Relaxed structures: Al4P2AsSb

In Al4P2AsSb, one P atom in 8 (site 1 of 2) was replaced by C, Si or Se. All runs used one cell of 32 atoms, in which the atoms and the lattice relaxed.

Al4P2AsSb (I-4), relaxed in vdW-DF3-opt1 (Quantum ESPRESSO):
{"group": "I-4", "cell": {"a": 5.707, "c": 11.338}, "sites": [["Al", "8g", 0.2255, 0.7619, 0.8705], ["As", "2c", 0, 0.5, 0.25], ["P", "2a", 0, 0, 0], ["P", "2d", 0, 0.5, 0.75], ["Sb", "2b", 0, 0, 0.5]]}

C substituting for P (site 1 of 2) in Al4P2AsSb (I-4), 1 in 8, relaxed in r2SCAN (VASP):
{"group": "I-4", "cell": {"a": 7.971, "c": 22.448}, "sites": [["Al", "8g", 0.0054, 0.8018, 0.0541], ["Al", "8g", 0.0057, 0.2661, 0.815], ["Al", "8g", 0.0062, 0.7648, 0.5655], ["Al", "8g", 0.0072, 0.2745, 0.3189], ["As", "8g", 0.2419, 0.2461, 0.122], ["C", "2a", 0, 0, 0], ["P", "2b", 0, 0, 0.5], ["P", "2c", 0, 0.5, 0.25], ["P", "2d", 0, 0.5, 0.75], ["P", "8g", 0.2414, 0.7555, 0.1218], ["Sb", "4e", 0, 0, 0.2542], ["Sb", "4f", 0, 0.5, 0.0031]]}

C substituting for P (site 1 of 2) in Al4P2AsSb (I-4), 1 in 8, relaxed in PBEsol (VASP):
{"group": "I-4", "cell": {"a": 7.967, "c": 22.401}, "sites": [["Al", "8g", 0.0058, 0.2659, 0.8148], ["Al", "8g", 0.0058, 0.8024, 0.054], ["Al", "8g", 0.0064, 0.7647, 0.5655], ["Al", "8g", 0.0077, 0.2754, 0.3192], ["As", "8g", 0.2411, 0.2461, 0.1218], ["C", "2a", 0, 0, 0], ["P", "2b", 0, 0, 0.5], ["P", "2c", 0, 0.5, 0.25], ["P", "2d", 0, 0.5, 0.75], ["P", "8g", 0.2406, 0.756, 0.1216], ["Sb", "4e", 0, 0, 0.2547], ["Sb", "4f", 0, 0.5, 0.0036]]}

C substituting for P (site 1 of 2) in Al4P2AsSb (I-4), 1 in 8, relaxed in vdW-DF3-opt1 (Quantum ESPRESSO):
{"group": "I-4", "cell": {"a": 7.972, "c": 22.441}, "sites": [["Al", "8g", 0.0057, 0.8017, 0.054], ["Al", "8g", 0.0058, 0.2655, 0.8147], ["Al", "8g", 0.0064, 0.7641, 0.5654], ["Al", "8g", 0.0075, 0.2745, 0.319], ["As", "8g", 0.2414, 0.246, 0.1219], ["C", "2a", 0, 0, 0], ["P", "2b", 0, 0, 0.5], ["P", "2c", 0, 0.5, 0.25], ["P", "2d", 0, 0.5, 0.75], ["P", "8g", 0.2408, 0.7558, 0.1217], ["Sb", "4e", 0, 0, 0.2545], ["Sb", "4f", 0, 0.5, 0.0034]]}

Si substituting for P (site 1 of 2) in Al4P2AsSb (I-4), 1 in 8, spin-polarized, relaxed in r2SCAN (VASP):
{"group": "I-4", "cell": {"a": 8.035, "c": 23.043}, "sites": [["Al", "8g", 0.0058, 0.2653, 0.3131], ["Al", "8g", 0.006, 0.2708, 0.8153], ["Al", "8g", 0.0061, 0.7693, 0.5647], ["Al", "8g", 0.0065, 0.7679, 0.0688], ["As", "8g", 0.2468, 0.2474, 0.6262], ["P", "2b", 0, 0, 0.5], ["P", "2c", 0, 0.5, 0.25], ["P", "2d", 0, 0.5, 0.75], ["P", "8g", 0.2465, 0.7528, 0.6263], ["Sb", "4e", 0, 0, 0.2474], ["Sb", "4f", 0, 0.5, 0.0004], ["Si", "2a", 0, 0, 0]]}

Si substituting for P (site 1 of 2) in Al4P2AsSb (I-4), 1 in 8, spin-polarized, relaxed in PBEsol (VASP):
{"group": "I-4", "cell": {"a": 8.028, "c": 23.03}, "sites": [["Al", "8g", 0.006, 0.2652, 0.3129], ["Al", "8g", 0.0064, 0.7694, 0.5645], ["Al", "8g", 0.0064, 0.2714, 0.8155], ["Al", "8g", 0.0068, 0.7683, 0.0689], ["As", "8g", 0.2466, 0.2472, 0.6261], ["P", "2b", 0, 0, 0.5], ["P", "2c", 0, 0.5, 0.25], ["P", "2d", 0, 0.5, 0.75], ["P", "8g", 0.2462, 0.7532, 0.6263], ["Sb", "4e", 0, 0, 0.247], ["Sb", "4f", 0, 0.5, 0.0006], ["Si", "2a", 0, 0, 0]]}

Se substituting for P (site 1 of 2) in Al4P2AsSb (I-4), 1 in 8, spin-polarized, relaxed in r2SCAN (VASP):
{"group": "I-4", "cell": {"a": 8.081, "c": 22.73}, "sites": [["Al", "8g", 0.0056, 0.7537, 0.0698], ["Al", "8g", 0.0061, 0.2697, 0.3145], ["Al", "8g", 0.0063, 0.7706, 0.5652], ["Al", "8g", 0.0066, 0.27, 0.8146], ["As", "8g", 0.2471, 0.2501, 0.6259], ["P", "2b", 0, 0, 0.5], ["P", "2c", 0, 0.5, 0.25], ["P", "2d", 0, 0.5, 0.75], ["P", "8g", 0.2476, 0.7504, 0.6257], ["Sb", "4e", 0, 0, 0.2497], ["Sb", "4f", 0, 0.5, 0.5014], ["Se", "2a", 0, 0, 0]]}

Se substituting for P (site 1 of 2) in Al4P2AsSb (I-4), 1 in 8, spin-polarized, relaxed in PBEsol (VASP):
{"group": "I-4", "cell": {"a": 8.079, "c": 22.687}, "sites": [["Al", "8g", 0.0057, 0.7539, 0.0698], ["Al", "8g", 0.0065, 0.2701, 0.3146], ["Al", "8g", 0.0065, 0.771, 0.5652], ["Al", "8g", 0.0069, 0.2702, 0.8146], ["As", "8g", 0.2468, 0.2502, 0.626], ["P", "2b", 0, 0, 0.5], ["P", "2c", 0, 0.5, 0.25], ["P", "2d", 0, 0.5, 0.75], ["P", "8g", 0.2474, 0.7503, 0.6257], ["Sb", "4e", 0, 0, 0.2497], ["Sb", "4f", 0, 0.5, 0.5015], ["Se", "2a", 0, 0, 0]]}
